Magnetic moments of Gd2Fe14Al3 (R-3m)

The starting structure is that of Dy2Fe14Al3 (R-3m), with Dy replaced by Gd.

VASP relaxed the atoms and the lattice in PBE+U, with PBE PAW potentials (Al, Fe_pv, Gd), a 520 eV cutoff, Gaussian smearing of 0.1 eV, U = 6 eV on Gd f and 4×4×4 k-points along the computed cell's own vectors. The spins are collinear and spin–orbit coupling is left out, so no moment has an orbital part. An atom's moment is the part within a sphere round it, so the atoms' moments needn't add up to the cell's. In a test, such moments on V to Ni lay typically 0.2 to 0.4 μB from measured ordered moments. In a test, a search of spin orders like the one below ended with antiparallel spins for three in four known antiferromagnets, and with parallel ones for seven in eight ferromagnets.

Computing times, on virtual CPUs of a shared server
Method | k-points | Work | Runs | Total CPU time
PBE+U (VASP) | 4×4×4 | 1 cell of 19 atoms, relaxed | 4 | 2.8 h
A total includes any relaxation, mostly from another method's geometry, and further runs for band edges, spin states, other properties or references, whose cells and meshes can differ.

The PBE+U formation energy is against the pure elements, each relaxed by the same method, and has no fitted corrections. In a test on known compounds, such values lay typically 0.05 eV per atom from measured enthalpies, and over 0.18 in one case of ten. It doesn't show whether the crystal is stable against other compounds.

The crystal is trigonal, R-3m (No. 166, hexagonal axes), with a = 8.496 Å, c = 12.645 Å. These and the sites are of the conventional cell, and the computed one has 19 atoms.

Element | Site | Position | Spin moment in PBE+U (μB)
Al | 9d | 0, 1/2, 1/2 | −0.08
Fe | 18f | 0, 0.2924, 0 | 2.23
Fe | 18h | 0.0038, 0.5019, 0.1613 | 2.06
Fe | 6c | 0, 0, 0.0917 | 2.36
Gd | 6c | 0, 0, 0.3411 | −7.06

Property | Method and value
Net spin moment of the 19-atom cell | PBE+U gives 14.02 μB
Formation energy | PBE+U gives −0.099 eV/atom
Volume | PBE+U gives 13.87 Å³ per atom

In PBE+U the state given has antiparallel spins that don't cancel, and no gap or one of under 0.1 eV. Its spins started with sizes of 3 μB on Fe and 7 μB on Gd. The crystal was first relaxed from a start with the spin of Gd opposed to those of the 3d metals, and one other pattern of signs was then tried at that geometry. The first state is the one given. The other had parallel spins, with a net moment of 42.26 μB for this cell, and lay 31 meV per atom of Fe or Gd above it. An order that wasn't tried may lie lower. The relaxation kept the symmetry of the atoms and their starting spins. Any distortions of under 0.02 Å were then averaged out.